Computed properties of Cs2PbCdBr6 (P4/mmm)

Cs2PbCdBr6 was modelled from Cs2PbCdCl6 (P4/mmm; itself made from CsPbCl3 by substitution) by replacing Cl by Br.

PBE: plane-wave DFT (VASP), gave the structure
HSE06@PBE: hybrid DFT (GPAW), at the PBE geometry
PET-OMat-S: machine-learned potential, relaxed for itself

Computing times, on virtual CPUs of a shared server
Method | k-points | One run
PBE (VASP) | 3×3×5 | not given
HSE06@PBE (GPAW) | 2×2×3 | 1.7 min on 4 CPUs
PET-OMat-S | n/a | under 1 s on 1 CPU
One run is the wall time to compute the 10-atom cell from scratch, at fixed geometry with those k-points, plus any analysis of its bands, orbitals and charges, which differs between methods.

A machine-learned potential finds that this structure, once disturbed, distorts and gains at least 9 meV per atom. The HSE06@PBE k-mesh misses a band edge, which was reached by a step of 0.27 eV along the PBE bands. Spin-orbit coupling is left out of the properties listed below, though the crystal holds Pb. The formation energy's elemental references include the Br2 molecule.

The crystal is tetragonal, P4/mmm (No. 123), with a = 8.171 Å, c = 5.870 Å. Its sites are Br 4k (0.240, 0.240, 1/2), 1a (0, 0, 0), 1c (1/2, 1/2, 0); Cd 1b (0, 0, 1/2); Cs 2f (0, 1/2, 0); Pb 1d (1/2, 1/2, 1/2). Cd has 6 Br at 2.78 to 2.94 Å; Pb has 6 Br at 2.94 to 3.00 Å.

At 0 K, PET-OMat-S finds it unstable, with imaginary vibration at the zone centre (down to 37i cm⁻¹).

Property | Method and value
Band gap (eV) | PBE gives 1.41, HSE06@PBE gives 2.12
Formation energy (eV/atom) | PBE gives −1.362, PET-OMat-S gives −1.409
Volume per atom (Å³) | PBE gives 39.19, PET-OMat-S gives 39.26
Bulk modulus (GPa) | PET-OMat-S gives 21
Harmonic-mean electron mass (m_e) | PBE gives 0.304
Harmonic-mean hole mass (m_e) | PBE gives 0.36

In PBE the gap is indirect; the valence edge is mainly Br p and Pb s; the conduction edge is mainly Cd s and Pb p.